Relaxed structures: TiSi4C5

Hydrostatic pressure was applied to TiSi4C5. The atoms and the lattice relaxed at each pressure.

TiSi4C5 (R3m), relaxed in LDA (GPAW):
{"group": "R3m", "cell": {"a": 3.097, "c": 38.476}, "sites": [["C", "3a", 0, 0, 0.2018], ["C", "3a", 0, 0, 0.3961], ["C", "3a", 0, 0, 0.6001], ["C", "3a", 0, 0, 0.8037], ["C", "3a", 0, 0, 0.9983], ["Si", "3a", 0, 0, 0.0475], ["Si", "3a", 0, 0, 0.2508], ["Si", "3a", 0, 0, 0.6491], ["Si", "3a", 0, 0, 0.8523], ["Ti", "3a", 0, 0, 0.4494]]}

TiSi4C5 (R3m), at 2 GPa, relaxed in LDA (GPAW):
{"group": "R3m", "cell": {"a": 3.088, "c": 38.362}, "sites": [["C", "3a", 0, 0, 0.0016], ["C", "3a", 0, 0, 0.1961], ["C", "3a", 0, 0, 0.3998], ["C", "3a", 0, 0, 0.6038], ["C", "3a", 0, 0, 0.7981], ["Si", "3a", 0, 0, 0.1476], ["Si", "3a", 0, 0, 0.3508], ["Si", "3a", 0, 0, 0.7491], ["Si", "3a", 0, 0, 0.9523], ["Ti", "3a", 0, 0, 0.5506]]}

TiSi4C5 (R3m), at 4 GPa, relaxed in LDA (GPAW):
{"group": "R3m", "cell": {"a": 3.079, "c": 38.253}, "sites": [["C", "3a", 0, 0, 0.0016], ["C", "3a", 0, 0, 0.1961], ["C", "3a", 0, 0, 0.3998], ["C", "3a", 0, 0, 0.6038], ["C", "3a", 0, 0, 0.7981], ["Si", "3a", 0, 0, 0.1476], ["Si", "3a", 0, 0, 0.3508], ["Si", "3a", 0, 0, 0.7491], ["Si", "3a", 0, 0, 0.9523], ["Ti", "3a", 0, 0, 0.5506]]}

TiSi4C5 (R3m), at 6 GPa, relaxed in LDA (GPAW):
{"group": "R3m", "cell": {"a": 3.07, "c": 38.147}, "sites": [["C", "3a", 0, 0, 0.0016], ["C", "3a", 0, 0, 0.1961], ["C", "3a", 0, 0, 0.3998], ["C", "3a", 0, 0, 0.6039], ["C", "3a", 0, 0, 0.7981], ["Si", "3a", 0, 0, 0.1476], ["Si", "3a", 0, 0, 0.3508], ["Si", "3a", 0, 0, 0.7491], ["Si", "3a", 0, 0, 0.9523], ["Ti", "3a", 0, 0, 0.5507]]}
